Crystal record: CrRu3Al2 (Cmmm)

The starting structure is a calculated one from the Alexandria database (agm005775435).

PBEsol: plane-wave DFT (VASP), gave the structure
SevenNet-0: machine-learned potential, relaxed for itself
SOGGA11: plane-wave DFT (VASP), relaxed for itself

Computing times, on virtual CPUs of a shared Intel Xeon server
Method | k-points | One run
PBEsol (VASP) | 9×9×12 | not given
SOGGA11 (VASP) | 9×9×12 | not given
SevenNet-0 | n/a | under 1 s on 1 CPU
PBEsol+DMFT (w2dynamics) | 12×8×8 | 21 min on 8 CPUs
One run is the wall time to compute the 6-atom cell from scratch, at fixed geometry with those k-points, plus any analysis of its bands, orbitals and charges, which differs between methods. DMFT's k-points and times are for primitive cells, which can have fewer atoms, and one run covers its bands and all the iterations of its loop.

The anisotropy is the energy with the spins across an axis, as a mean over such directions, less that with them along it. Here that axis is the orthorhombic axis of 12.56 Å. It is the spin-orbit part alone, with no dipolar or shape energy, for a perfectly ordered crystal at 0 K, from the magnetic force theorem on a finer k-mesh than the one listed (in the first method, 16×16×22). In tests on 17 metals, PBEsol gave the measured sign for 16, but came within a factor of two for only 10. SOGGA11 is a GGA of the Minnesota family, which keeps the gradient expansion to second order and was otherwise fitted to molecules. The spins were started parallel, and another order may lie lower.

Formation energy (eV/atom): PBEsol gives −0.413, SevenNet-0 gives −0.478
Spin moment per atom (μB): PBEsol gives 0.12, SOGGA11 gives 0.01
Volume per atom (Å³): PBEsol gives 12.93, SevenNet-0 gives 13.33
Magnetocrystalline anisotropy (positive for an easy axis), in meV/atom: PBEsol gives −0.013
Magnetocrystalline anisotropy per volume (positive for an easy axis), in MJ/m³: PBEsol gives −0.17

It has no band gap in PBEsol, and the states at the Fermi level are mainly Ru d and Cr d. Dynamical mean-field theory (PBEsol+DMFT in w2dynamics; U = 4.5 eV and J = 0.7 eV on Cr d; U = 4.7 eV and J = 0.62 eV on Ru d) describes the paramagnet at 600 K. Such results depend on U and J. The paramagnet is a Fermi liquid. It has a mass enhancement of 1.4 and unscreened d moments of up to 0.8 μB.

At 0 K, SevenNet-0 finds a vibration that is very soft or unstable.

The crystal is orthorhombic, Cmmm (No. 65), with a = 4.200 Å, b = 12.558 Å, c = 2.942 Å. Its sites are Al 4i (0, 0.3340, 0); Cr 2a (0, 0, 0); Ru 2c (0, 1/2, 1/2), 4j (0, 0.1632, 1/2).